Relaxed structures: Sc3Pd2Zn7

One point defect at a time was put into Sc3Pd2Zn7: Sc vacancy (15-fold site); Sc-on-Zn antisite (site 2 of 3). The perfect cell has 36 atoms. Its lattice was held, and the atoms relaxed.

A neutral Sc vacancy (15-fold site) in Sc3Pd2Zn7 (C2/m), 36-atom cell, relaxed in r2SCAN:
35
Lattice="-7.7432 -4.4705 0.0032 7.7486 -4.4799 -0.0016 2.5784 1.4887 8.4457" pbc="T T T"
Pd -2.537 -7.448 0.012
Pd 0.001 -5.936 0.028
Pd -5.237 -3.024 0.013
Pd 0.03 -2.953 0.01
Pd 2.608 -1.51 0.027
Pd -2.609 -1.507 0.062
Zn -1.281 -6.674 2.132
Zn 1.297 -6.658 2.13
Zn -5.112 -4.498 2.131
Zn 5.135 -4.495 2.13
Zn -1.319 -2.256 2.132
Zn 1.329 -2.252 2.131
Zn -0.006 -4.394 2.155
Zn -3.948 -2.279 2.161
Zn 3.94 -2.288 2.154
Sc -2.577 -4.476 3.735
Sc 2.584 -4.474 3.734
Zn 0.004 -5.902 4.23
Zn -2.642 -1.525 4.228
Zn 2.639 -1.526 4.229
Sc -5.32 -3.072 4.708
Sc 5.326 -3.08 4.714
Sc 0.001 -2.798 4.716
Zn -1.29 -5.221 6.313
Zn 1.311 -5.207 6.305
Zn 3.853 -5.212 6.307
Zn -2.582 -3.008 6.308
Zn 2.582 -2.987 6.312
Zn 3.895 -0.741 6.303
Zn 7.748 -3.01 6.37
Zn -1.301 -0.751 6.384
Zn 1.272 -0.735 6.372
Sc -5.155 -2.976 8.313
Sc -0.006 -3.004 8.362
Sc 5.144 -2.983 8.36

A neutral Sc vacancy (15-fold site) in Sc3Pd2Zn7 (C2/m), 36-atom cell, relaxed in PBEsol:
35
Lattice="-7.6916 -4.4407 0.0031 7.6962 -4.4488 -0.0015 2.5613 1.4788 8.3943" pbc="T T T"
Pd -2.525 -7.397 0.009
Pd 0.002 -5.899 0.026
Pd -5.191 -2.997 0.009
Pd 0.028 -2.937 0.007
Pd 2.589 -1.498 0.025
Pd -2.589 -1.495 0.052
Zn -1.273 -6.64 2.125
Zn 1.287 -6.627 2.123
Zn -5.091 -4.462 2.124
Zn 5.108 -4.46 2.121
Zn -0.005 -4.373 2.143
Zn -3.913 -2.259 2.147
Zn 3.907 -2.267 2.142
Zn -1.304 -2.236 2.122
Zn 1.31 -2.231 2.123
Sc -2.56 -4.447 3.714
Sc 2.565 -4.442 3.712
Zn 0.003 -5.865 4.205
Zn -2.623 -1.514 4.202
Zn 2.619 -1.513 4.204
Sc 5.288 -3.059 4.682
Sc -5.282 -3.05 4.679
Sc 0 -2.781 4.684
Zn -1.284 -5.182 6.271
Zn 1.301 -5.17 6.264
Zn 3.825 -5.179 6.264
Zn -2.568 -2.988 6.266
Zn 2.567 -2.969 6.269
Zn 7.694 -2.987 6.322
Zn -1.29 -0.745 6.332
Zn 1.265 -0.732 6.324
Zn 3.869 -0.737 6.262
Sc -5.118 -2.955 8.292
Sc -0.004 -2.982 8.321
Sc 5.112 -2.961 8.319

A neutral Sc-on-Zn antisite (site 2 of 3) in Sc3Pd2Zn7 (C2/m), 36-atom cell, relaxed in r2SCAN:
36
Lattice="-7.7432 -4.4705 0.0032 7.7486 -4.4799 -0.0016 2.5784 1.4887 8.4457" pbc="T T T"
Pd -5.16 -5.952 0.033
Pd 5.157 -5.972 0.03
Pd -0.097 -5.917 0.037
Sc 2.66 -4.378 0.078
Sc -0.052 -0.113 0.08
Zn 1.297 -6.725 2.075
Zn 3.847 -6.695 2.144
Zn 5.16 -4.453 2.12
Zn -1.271 -2.234 2.142
Zn 1.275 -2.247 2.137
Zn 3.884 -2.243 2.122
Zn -1.325 -6.745 2.151
Zn -5.202 -4.45 2.157
Zn 0.02 -4.443 2.155
Sc -2.58 -4.454 3.63
Sc 2.586 -4.474 3.656
Sc 7.722 -4.489 3.697
Zn -0.018 -5.99 4.194
Zn 5.164 -5.97 4.212
Zn 2.587 -1.462 4.208
Sc 2.542 -7.467 4.719
Sc 0.012 -2.996 4.733
Sc 5.153 -2.937 4.732
Zn -1.322 -5.248 6.295
Zn 1.232 -5.192 6.276
Zn -2.484 -3.078 6.28
Zn 7.728 -3.011 6.32
Zn 2.532 -2.944 6.292
Zn -1.162 -0.793 6.289
Zn 1.303 -0.701 6.307
Zn 3.879 -0.721 6.332
Sc 3.889 -5.234 6.526
Pd 0.013 -5.965 8.412
Sc 0.013 -3.003 8.388
Pd -2.46 -1.571 8.438
Pd 2.574 -1.504 8.433

A neutral Sc-on-Zn antisite (site 2 of 3) in Sc3Pd2Zn7 (C2/m), 36-atom cell, relaxed in PBEsol:
36
Lattice="-7.6916 -4.4407 0.0031 7.6962 -4.4488 -0.0015 2.5613 1.4788 8.3943" pbc="T T T"
Pd -5.125 -5.911 0.029
Pd -0.088 -5.882 0.031
Pd 5.122 -5.93 0.029
Sc 2.628 -4.361 0.074
Sc -0.044 -0.094 0.074
Zn -1.314 -6.696 2.141
Zn 1.289 -6.679 2.072
Zn 3.824 -6.656 2.135
Zn -5.162 -4.42 2.145
Zn 0.017 -4.416 2.145
Zn 5.129 -4.424 2.111
Zn -1.26 -2.222 2.13
Zn 1.269 -2.232 2.127
Zn 3.859 -2.225 2.113
Sc -2.561 -4.423 3.621
Sc 2.57 -4.444 3.63
Sc 7.671 -4.46 3.68
Zn -0.016 -5.95 4.172
Zn -2.56 -1.483 4.183
Zn 2.569 -1.455 4.185
Sc 2.526 -7.417 4.685
Sc 0.015 -2.977 4.705
Sc 5.117 -2.92 4.698
Zn 1.221 -5.15 6.238
Zn -2.47 -3.053 6.239
Zn -1.158 -0.789 6.248
Zn -1.317 -5.219 6.257
Zn 7.677 -2.99 6.277
Zn 2.508 -2.926 6.253
Zn 1.297 -0.691 6.271
Zn 3.854 -0.718 6.288
Sc 3.858 -5.197 6.456
Pd 0.009 -5.925 8.365
Sc 0.011 -2.979 8.356
Pd -2.46 -1.549 8.382
Pd 2.558 -1.491 8.385
